Trigonal LaZrP2 from first principles

LaZrP2 was modelled from LaHfP2 (R-3m) by replacing Hf by Ti, then replacing Ti by Zr.

How was it computed?
We optimised the atoms and lattice with plane-wave r2SCAN in VASP, keeping the symmetry. We then ran the hybrid HSE06 (VASP) and RPA@r2SCAN (VASP) on the result. For comparison we relaxed it with PBEsol (VASP).

Computing times, on virtual CPUs of a shared Intel Xeon server
Method | k-points | One run
r2SCAN (VASP) | 11×11×11 | not given
r2SCAN (GPAW) | 11×11×11 | 4.9 min on 8 CPUs
PBEsol (VASP) | 11×11×11 | not given
SCAN+rVV10 (VASP) | 11×11×11 | not given
r2SCAN+rVV10 (VASP) | 11×11×11 | not given
HSE06 (VASP) | 10×10×10 | not given
RPA@r2SCAN (VASP) | n/a | not given
One run is the wall time to compute the 4-atom cell from scratch, at fixed geometry with those k-points, plus any analysis of its bands, orbitals and charges, which differs between methods. HSE06 (VASP) takes its exact exchange from every second k-point along each axis. The RPA's time for a cell covers about twenty starts of its program, on the primitive cell and several k-meshes, which count as one run.

The formation energy's elemental references include orthorhombic P. The RPA's numerical error is about 5 meV per atom in a crystal with a clear gap and 15 in one without, or at times three times that, so it doesn't resolve smaller differences. The Fermi velocity is from interpolated bands, which at times puts it 10 to 20% too low. HSE06 tends to make a metal's bands too wide and its moments too large, so a GGA is often nearer to measurement. The density of states is a broadened average over interpolated bands, and can be 20% or more from the value at the Fermi level itself.

Where are the atoms?
The crystal is trigonal (R-3m). Its primitive cell in extended XYZ format, in Å:
4
Lattice="-3.9522 0 0 1.9761 -3.4227 0 1.9761 1.1409 6.6354" pbc="T T T"
P 0 0 4.768
P 0 -2.282 1.867
La 0 0 0
Zr 1.976 -1.141 3.318

What does the calculation predict?
Property | r2SCAN | HSE06 | PBEsol | RPA@r2SCAN
Formation energy (eV/atom) | −1.665 | n/a | −1.504 | −1.550
Volume per atom (Å³) | 22.44 | n/a | 21.62 | n/a
Density of states at E_F (states/eV per atom) | 0.39 | 0.33 | 0.40 | n/a
Mean Fermi velocity (10⁵ m/s) | 6.1 | 7.3 | 5.9 | n/a

It has no band gap in r2SCAN. It has none in HSE06 either.

What is known of its stability?
At 0 K, the machine-learned potential PET-OMat-S finds no imaginary vibration in a supercell of 16 atoms.